Relaxed structures: Ba3FeN3

In Ba3FeN3, every Ba atom was replaced by Ca, Sr or Pb. Each began in the structure of Ba3FeN3, and the atoms and the lattice relaxed within its symmetry.

Ca3FeN3 (P63/m), spin-polarized, relaxed in PBEsol (VASP):
{"group": "P6_3/m", "cell": {"a": 7.107, "c": 4.931}, "sites": [["Ca", "6h", 0.0858, 0.7248, 0.75], ["Fe", "2c", "1/3", "2/3", 0.25], ["N", "6h", 0.1032, 0.6957, 0.25]]}

Sr3FeN3 (P63/m), spin-polarized, relaxed in PBEsol (VASP):
{"group": "P6_3/m", "cell": {"a": 7.525, "c": 5.256}, "sites": [["Fe", "2c", "1/3", "2/3", 0.25], ["N", "6h", 0.1145, 0.6884, 0.25], ["Sr", "6h", 0.0872, 0.726, 0.75]]}

Pb3FeN3 (P63/m), unstable to distortion according to a learned potential, relaxed in PBEsol (VASP):
{"group": "P6_3/m", "cell": {"a": 7.579, "c": 5.161}, "sites": [["Fe", "2c", "1/3", "2/3", 0.25], ["N", "6h", 0.111, 0.6743, 0.25], ["Pb", "6h", 0.0862, 0.7137, 0.75]]}

Sr3FeN3 (P63/m), held on the lattice of Ba3FeN3, spin-polarized, relaxed in PBEsol (VASP):
{"group": "P6_3/m", "cell": {"a": 7.961, "c": 5.577}, "sites": [["Fe", "2c", "1/3", "2/3", 0.25], ["N", "6h", 0.1249, 0.6861, 0.25], ["Sr", "6h", 0.0685, 0.7038, 0.75]]}
